Orthorhombic BeHgS2 from first principles

BeHgS2 was built from BeHgS2 (P-4m2) by relaxing it anew from a structure of space group Pmn21.

VASP relaxed the cell in r2SCAN, with PBE PAW potentials (Be, S, Hg), a 450 eV cutoff, Gaussian smearing of 0.02 eV. That geometry also served for the hybrid HSE06 (VASP).

Computing times, on virtual CPUs of a shared Intel Xeon server
Method | k-points | One run
r2SCAN (VASP) | 7×3×5 | 93 s on 1 CPU
HSE06 (VASP) | 4×2×3 | 3.2 min on 2 CPUs
One run is the wall time to compute the 8-atom cell from scratch, at fixed geometry with those k-points, plus any analysis of its bands, orbitals and charges, which differs between methods. Semilocal runs correct the energies, forces and stresses of HSE06 (VASP) for a coarse k-mesh, and a single run's time leaves them out.

Spin-orbit coupling is left out of the gap, though the crystal holds Hg. The formation energy's elemental references include the S8 molecule. A mobility here is the drift mobility that phonons alone allow, with no impurities, defects or alloy disorder; a Hall mobility can be 0.6 to 2 times that. It is from the Boltzmann equation at the r2SCAN geometry, with bands fitted to a separate HSE06 run and spin–orbit coupling added. The phonons and couplings are PBEsol's, as the program for them takes no meta-GGA. The phonons are adjusted to match the speeds of sound and zone-centre vibrations of r2SCAN (VASP), and PBEsol's permittivity is lowered by a rule tuned to measured ones. In tests with r2SCAN the mobility was 0.7 to 1.2 times the highest measured one for the purest crystals (Si, Ge, GaAs and InP). Across 33 crystals this ratio was typically 1.3, as it was with PBEsol, and between 0.8 and 5 in four cases out of five. A change of under about 10% can be numerical. The HSE06 k-mesh is coarse, which can put its gap about 0.05 eV off.

The crystal is orthorhombic (Pmn21). Its primitive cell in JSON:
{"lattice_angstrom": [[3.7118, 0.0, 0.0], [0.0, 7.7394, 0.0], [0.0, 0.0, 5.3822]], "species": ["Be", "Be", "S", "S", "S", "S", "Hg", "Hg"], "fractional": [[0.0, 0.6089, 0.9932], [0.5, 0.3911, 0.4932], [0.0, 0.4155, 0.2765], [0.5, 0.5845, 0.7765], [0.0, 0.8466, 0.1731], [0.5, 0.1534, 0.6731], [0.0, 0.1528, 0.0027], [0.5, 0.8472, 0.5027]]}

At 0 K, r2SCAN finds no imaginary vibration at the zone centre. In r2SCAN another structure, of space group I-42d, lies 40 meV/atom lower.

Band gap (eV): r2SCAN gives 1.39, HSE06 gives 2.02
Formation energy (eV/atom): r2SCAN gives −0.642
Volume per atom (Å³): r2SCAN gives 19.33
Electron mobility at 300 K (mean over directions), in cm²/(V s): r2SCAN gives 183

In r2SCAN the gap is indirect; the valence edge is mainly S p; the conduction edge is mainly Hg s, S s and S p.